Relaxed structures: PtSi

Biaxial strain was applied to PtSi in the (001) plane. Positive strain is tensile. The atoms and the rest of the lattice relaxed, so that the only stress is the imposed one.

PtSi (Pnma), -2% biaxial strain in the (001) plane, relaxed in PBEsol:
{"group": "Pnma", "cell": {"a": 5.473, "b": 3.535, "c": 6.034}, "sites": [["Pt", "4c", 0, 0.75, 0.1911], ["Si", "4c", 0.1767, 0.25, 0.4195]]}

PtSi (Pnma), -1% biaxial strain in the (001) plane, relaxed in PBEsol:
{"group": "Pnma", "cell": {"a": 5.529, "b": 3.571, "c": 5.972}, "sites": [["Pt", "4c", 0.0011, 0.75, 0.1915], ["Si", "4c", 0.1771, 0.25, 0.4176]]}

PtSi (Pnma), +1% biaxial strain in the (001) plane, relaxed in PBEsol:
{"group": "Pnma", "cell": {"a": 5.641, "b": 3.643, "c": 5.858}, "sites": [["Pt", "4c", 0.0043, 0.75, 0.1921], ["Si", "4c", 0.1774, 0.25, 0.4141]]}

PtSi (Pnma), +2% biaxial strain in the (001) plane, relaxed in PBEsol:
{"group": "Pnma", "cell": {"a": 5.696, "b": 3.679, "c": 5.804}, "sites": [["Pt", "4c", 0.0064, 0.75, 0.1923], ["Si", "4c", 0.177, 0.25, 0.4126]]}

PtSi (Pnma), +2% biaxial strain in the (001) plane, other dimensions held, relaxed in PBEsol:
{"group": "Pnma", "cell": {"a": 5.696, "b": 3.679, "c": 5.913}, "sites": [["Pt", "4c", 0.0083, 0.75, 0.1932], ["Si", "4c", 0.1783, 0.25, 0.4142]]}
